Relaxed structures: PdPt2NiGe2

Films of PdPt2NiGe2 with (11-20) faces were cut to different thicknesses. Each has the bulk's composition, and bare surfaces. Indices refer to the conventional cell of the ordered crystal (P3m1). The in-plane lattice was held at the bulk's, and all atoms relaxed.

The (11-20) surface of PdPt2NiGe2 (P3m1), 4.0 Å film, relaxed in r2SCAN:
12
Lattice="6.5005 0 0 0 6.9371 0 0 0 15.0034" pbc="T T F"
Ge 0.845 3.769 6.319
Ge 4.393 5.599 6.313
Pt 3.804 1.042 6.549
Pd 0.106 1.182 6.481
Ni 5.128 3.315 6.673
Pt 1.975 5.904 6.944
Pt 1.975 2.436 8.059
Ni 5.128 6.783 8.33
Pt 3.804 4.511 8.455
Pd 0.106 4.651 8.523
Ge 0.845 0.3 8.685
Ge 4.393 2.13 8.69

The (11-20) surface of PdPt2NiGe2 (P3m1), 4.0 Å film, relaxed in PBEsol:
12
Lattice="6.3535 0 0 0 6.9421 0 0 0 15.0034" pbc="T T F"
Ge 0.849 3.759 6.274
Ge 4.356 5.628 6.31
Pd 0.096 1.155 6.512
Pt 3.685 1.054 6.568
Ni 4.986 3.301 6.653
Pt 1.912 5.93 6.929
Pt 1.912 2.458 8.074
Pt 3.685 4.525 8.436
Ni 4.986 6.773 8.35
Pd 0.096 4.626 8.491
Ge 0.849 0.288 8.73
Ge 4.356 2.157 8.693

The (11-20) surface of PdPt2NiGe2 (P3m1), 6.0 Å film, relaxed in r2SCAN:
18
Lattice="6.5005 0 0 0 6.9371 0 0 0 17.0068" pbc="T T F"
Ge 0.983 3.529 6.474
Ge 4.469 5.722 6.452
Pt 3.648 1.077 6.604
Pd 0.02 1.224 6.554
Ni 5.118 3.449 6.592
Pt 1.956 5.805 6.644
Ge 1.031 0.11 8.503
Ge 4.6 2.24 8.503
Pt 1.923 2.402 8.503
Pt 3.625 4.555 8.503
Pd 0.058 4.676 8.503
Ni 5.128 6.839 8.503
Pt 3.648 1.077 10.403
Ni 5.118 3.449 10.415
Pt 1.956 5.805 10.362
Pd 0.02 1.224 10.453
Ge 0.983 3.529 10.533
Ge 4.469 5.722 10.555

The (11-20) surface of PdPt2NiGe2 (P3m1), 6.0 Å film, relaxed in PBEsol:
18
Lattice="6.3535 0 0 0 6.9421 0 0 0 17.0068" pbc="T T F"
Ge 0.971 3.517 6.44
Ge 4.424 5.757 6.451
Pt 3.514 1.099 6.635
Pd 0.014 1.201 6.559
Ni 4.961 3.445 6.569
Pt 1.902 5.801 6.625
Ge 1.055 0.1 8.503
Ge 4.577 2.252 8.503
Pt 1.85 2.421 8.503
Pt 3.532 4.565 8.503
Pd 0.056 4.659 8.503
Ni 5.008 6.845 8.503
Pt 3.514 1.099 10.372
Pd 0.014 1.201 10.448
Ni 4.961 3.445 10.438
Pt 1.902 5.801 10.382
Ge 0.971 3.517 10.567
Ge 4.424 5.757 10.555

The (11-20) surface of PdPt2NiGe2 (P3m1), 8.0 Å film, relaxed in r2SCAN:
24
Lattice="6.5005 0 0 0 6.9371 0 0 0 19.0103" pbc="T T F"
Ge 0.896 3.54 6.43
Ni 5.041 3.443 6.538
Ge 4.508 5.721 6.481
Pt 3.65 1.052 6.619
Pd 6.497 1.207 6.629
Pt 1.968 5.767 6.63
Pt 1.929 2.406 8.427
Ge 1.119 0.058 8.524
Ge 4.579 2.279 8.491
Pd 0.057 4.674 8.521
Pt 3.61 4.599 8.559
Ni 5.149 6.877 8.559
Pt 3.61 1.13 10.451
Pd 0.057 1.206 10.489
Ni 5.149 3.408 10.452
Ge 1.119 3.527 10.486
Ge 4.579 5.747 10.519
Pt 1.929 5.875 10.583
Pt 1.968 2.298 12.38
Pt 3.65 4.521 12.392
Pd 6.497 4.676 12.381
Ge 4.508 2.253 12.529
Ni 5.041 6.912 12.472
Ge 0.896 0.071 12.58

The (11-20) surface of PdPt2NiGe2 (P3m1), 8.0 Å film, relaxed in PBEsol:
24
Lattice="6.3535 0 0 0 6.9421 0 0 0 19.0103" pbc="T T F"
Ge 0.879 3.526 6.405
Ni 4.88 3.439 6.536
Ge 4.46 5.75 6.479
Pt 3.517 1.063 6.646
Pd 6.352 1.192 6.615
Pt 1.912 5.759 6.597
Pt 1.86 2.417 8.444
Ge 1.131 0.058 8.504
Ge 4.531 2.283 8.499
Pd 0.063 4.67 8.518
Pt 3.51 4.61 8.559
Ni 5.025 6.887 8.556
Pt 3.51 1.139 10.451
Pd 0.063 1.199 10.492
Ni 5.025 3.416 10.455
Ge 1.131 3.529 10.507
Ge 4.531 5.754 10.511
Pt 1.86 5.888 10.566
Pt 1.912 2.288 12.414
Pt 3.517 4.534 12.364
Pd 6.352 4.663 12.395
Ge 4.46 2.279 12.531
Ni 4.88 6.91 12.474
Ge 0.879 0.055 12.605
